NiSnO2 (P63/mmc)

NiSnO2 was modelled from CrSnO2 (P63/mmc) by replacing Cr by Ni.

We optimised the atoms and lattice with plane-wave r2SCAN in our DFT code, keeping the symmetry. We then ran LDA+SOC (VASP) on the result. For comparison we relaxed it with the hybrid HSE06 (our DFT code) and PBEsol (our DFT code).

Computing times, on virtual CPUs of a shared AMD EPYC server
Method | k-points | One run
r2SCAN (our DFT code) | 15×15×3 | 67 s on 1 CPU
PBEsol (our DFT code) | 15×15×3 | 46 s on 1 CPU
LDA+SOC (VASP) | 15×15×3 | not given
MVS (VASP) | 15×15×3 | not given
r2SCAN (our DFT code, second run) | 15×15×3 | 43 s on 1 CPU
HSE06 (our DFT code) | 12×12×3 | 36 s on 8 CPUs
HISS (our DFT code) | 12×12×3 | 45 s on 8 CPUs
HSE06 (VASP) | 8×8×2 | not given
PBEsol+DMFT (w2dynamics) | 16×16×4 | not given
One run is the wall time to compute the 8-atom cell from scratch, at fixed geometry with those k-points, plus any analysis of its bands, orbitals and charges, which differs between methods. DMFT's k-points and times are for primitive cells, which can have fewer atoms, and one run covers its bands and all the iterations of its loop.

r2SCAN tends to overstate a metal's moments. HSE06 tends to make a metal's bands too wide and its moments too large, so a GGA is often nearer to measurement. The density of states is a broadened average over interpolated bands, and can be 20% or more from the value at the Fermi level itself. Bulk NiSnO2 was computed with parallel spins. At its relaxed geometry under PBEsol, the lower of two antiparallel starts ends about 15 meV per magnetic atom lower, so the moment, gap and stability given are not the ground state's. That test may not hold for r2SCAN, which finds much larger moments.

The crystal is hexagonal (P63/mmc). Its primitive cell in extended XYZ format, in Å:
8
Lattice="0 -2.6642 1.5382 0 2.6642 1.5382 -12.266 0 0" pbc="T T T"
O -1.012 0.888 1.538
O -11.254 -0.888 1.538
O -7.145 -0.888 1.538
O -5.121 0.888 1.538
Ni 0 0 0
Ni -6.133 0 0
Sn -3.066 0.888 1.538
Sn -9.199 -0.888 1.538

At 0 K, r2SCAN finds no imaginary vibration at the zone centre.

Formation energy (eV/atom): r2SCAN gives −0.984, HSE06 gives −1.037
Spin moment per atom (μB): r2SCAN gives 0.46, HSE06 gives 0.50, PBEsol gives 0.28, LDA+SOC gives 0.34
Volume per atom (Å³): r2SCAN gives 12.57, HSE06 gives 12.72
Bulk modulus (GPa): HSE06 gives 147
Density of states at E_F (states/eV per atom): r2SCAN gives 0.47, HSE06 gives 0.04, PBEsol gives 0.54, LDA+SOC gives 0.65
Shear modulus (GPa): HSE06 gives 72
Debye temperature from elasticity (K): HSE06 gives 460

It has no band gap in r2SCAN, and the states at the Fermi level are mainly O p and Ni d. It has none in HSE06 or HISS either. Dynamical mean-field theory (PBEsol+DMFT in w2dynamics; U = 8.9 eV and J = 0.93 eV on Ni d; a static U of 8 eV on O p) describes the paramagnet at 600 K. Such results depend on U and J, and a gap is typically 0.6 eV off. The paramagnet is an insulator, whose states are 34% Ni d just below the gap and 4% just above. It has a gap of about 0.5 eV and unscreened d moments of up to 1.8 μB.